AgIn2Bi (P4/mmm)

AgIn2Bi was modelled from AgIn2Sn (Cmmm; itself made from In by substitution) by replacing Sn by Bi.

We optimised the atoms and lattice with plane-wave LDA in VASP, keeping the symmetry. For comparison we relaxed it with the machine-learned potential PET-OMat-S.

Computing times, on virtual CPUs of a shared server
Method | k-points | One run
LDA (VASP) | 14×14×4 | 2.2 min on 1 CPU
revTPSS (VASP) | 14×14×4 | 6.4 min on 2 CPUs
PET-OMat-S | n/a | under 1 s on 1 CPU
One run is the wall time to compute the 4-atom cell from scratch, at fixed geometry with those k-points, plus any analysis of its bands, orbitals and charges, which differs between methods.

The cell's proportions changed by 71% as it relaxed. A machine-learned potential finds that this structure, once disturbed, distorts and gains at least 54 meV per atom. The density of states is a broadened average over interpolated bands, and can be 20% or more from the value at the Fermi level itself. The Fermi velocity is from interpolated bands, which at times puts it 10 to 20% too low.

The crystal is tetragonal, P4/mmm (No. 123), with a = 3.298 Å, c = 8.607 Å. Its sites are Ag 1b (0, 0, 1/2); In 2h (1/2, 1/2, 0.291); Bi 1a (0, 0, 0).

At 0 K, PET-OMat-S finds almost no stiffness against one strain. In LDA it is unstable against its elements.

Property | LDA | PET-OMat-S
Formation energy (eV/atom) | 0.040 | 0.055
Volume per atom (Å³) | 23.41 | 26.41
Density of states at E_F (states/eV per atom) | 0.44 | n/a
Mean Fermi velocity (10⁵ m/s) | 9.4 | n/a

It has no band gap in LDA. With 19×19×5 k-points in place of 14×14×4, LDA gives a density of states at E_F of 0.48 states/eV per atom.